Computed properties of SiGe9 (Imm2)

SiGe9 was modelled from SnGe9 (Imm2; itself made from Ge by substitution) by replacing Sn by Si.

Structure relaxed by PBE in the program GPAW. Also run on that structure: the hybrid HSEsol (VASP). Relaxed separately: the machine-learned potential PET-OMat-S.

Computing times, on virtual CPUs of a shared server
Method | k-points | One run
PBE (GPAW) | 7×7×7 | 4.1 min on 8 CPUs
HSEsol (VASP) | 4×4×4 | not given
PET-OMat-S | n/a | under 1 s on 1 CPU
One run is the wall time to compute the 10-atom cell from scratch, at fixed geometry with those k-points, plus any analysis of its bands, orbitals and charges, which differs between methods.

data_SiGe9
_symmetry_space_group_name_H-M 'Imm2'
_symmetry_Int_Tables_number 44
_cell_length_a 4.058
_cell_length_b 20.273
_cell_length_c 5.729
_cell_angle_alpha 90
_cell_angle_beta 90
_cell_angle_gamma 90
loop_
_atom_site_label
_atom_site_fract_x
_atom_site_fract_y
_atom_site_fract_z
Ge1 0 0.4022 0.9976
Ge2 0 0.099 0.7501
Ge3 0 0 0.0096
Ge4 0 0.2 0.9979
Ge5 0 0.301 0.7494
Si1 0.5 0 0.2504

Si has 4 Ge at 2.44 to 2.45 Å.

At 0 K, PET-OMat-S finds no imaginary vibration in a supercell of 80 atoms.

Property | PBE | HSEsol | PET-OMat-S
Band gap (eV) | 0.00 | 0.55 | n/a
Formation energy (eV/atom) | 0.008 | n/a | 0.006
Volume per atom (Å³) | 23.56 | n/a | 23.53
Bulk modulus (GPa) | n/a | n/a | 58

It has no band gap in PBE.